Relaxed structures: TeSe2

One point defect at a time was put into TeSe2: Te-on-Se antisite; Te vacancy; Se-on-Te antisite. The perfect cell has 24 atoms. Its lattice was held, and the atoms relaxed.

A neutral Te-on-Se antisite in TeSe2 (P43212), 24-atom cell, relaxed in PBE (VASP):
24
Lattice="6.5216 6.5216 0 6.5216 -6.5216 0 0 6.5216 -9.1844" pbc="T T T"
Te 6.777 6.824 -9.162
Se 5.134 2.578 -8.916
Se 5.266 9.177 -8.906
Se 8.457 7.181 -7.182
Te 8.592 0.589 -7.015
Te 3.525 2.973 -6.892
Te 10.158 3.096 -6.89
Se 5.845 4.54 -6.642
Se 12.47 4.698 -6.602
Se 3.909 1.318 -4.891
Se 10.56 1.365 -4.908
Te 6.295 6.136 -4.599
Te 6.238 -0.243 -4.53
Se 7.86 3.865 -4.307
Se 1.292 3.965 -4.309
Se 4.55 5.806 -2.69
Se 4.52 -0.663 -2.578
Te 2.902 3.511 -2.288
Te 9.495 3.542 -2.279
Se 0.614 1.911 -2.015
Se 7.19 1.931 -1.99
Se 2.542 -1.282 -0.257
Se 9.073 -1.322 -0.323
Te 0.212 0.242 -0.043

A neutral Te vacancy in TeSe2 (P43212), 24-atom cell, relaxed in PBE (VASP):
{"group": "C2", "cell": {"a": 20.554, "b": 9.223, "c": 9.223, "beta": 116.66}, "sites": [["Se", "4c", 0.0011, 0.6156, 0.7908], ["Se", "4c", 0.0112, 0.1251, 0.7399], ["Se", "4c", 0.1037, 0.2098, 0.9959], ["Se", "4c", 0.1091, 0.2643, 0.4496], ["Se", "4c", 0.1097, 0.6739, 0.5317], ["Se", "4c", 0.1404, 0.8202, 0.0715], ["Se", "4c", 0.19, 0.3755, 0.9779], ["Se", "4c", 0.2319, 0.8967, 0.5653], ["Te", "2b", 0, 0.5168, 0.5], ["Te", "4c", 0.1135, 0.545, 0.083], ["Te", "4c", 0.1157, 0.012, 0.575], ["Te", "4c", 0.2454, 0.4312, 0.6867]]}

A neutral Se-on-Te antisite in TeSe2 (P43212), 24-atom cell, relaxed in PBE (VASP):
{"group": "C2", "cell": {"a": 20.554, "b": 9.223, "c": 9.223, "beta": 116.66}, "sites": [["Se", "2a", 0, 0.0644, 0], ["Se", "4c", 0.0143, 0.1019, 0.3024], ["Se", "4c", 0.0153, 0.602, 0.814], ["Se", "4c", 0.105, 0.2053, 0.0074], ["Se", "4c", 0.1082, 0.6995, 0.5085], ["Se", "4c", 0.1389, 0.2976, 0.5341], ["Se", "4c", 0.1429, 0.7958, 0.0414], ["Se", "4c", 0.2268, 0.3892, 0.0292], ["Se", "4c", 0.2333, 0.9018, 0.5297], ["Te", "2b", 0, 0.5437, 0.5], ["Te", "4c", 0.1228, 0.0003, 0.5703], ["Te", "4c", 0.1229, 0.5037, 0.0822], ["Te", "4c", 0.2484, 0.4489, 0.7493]]}
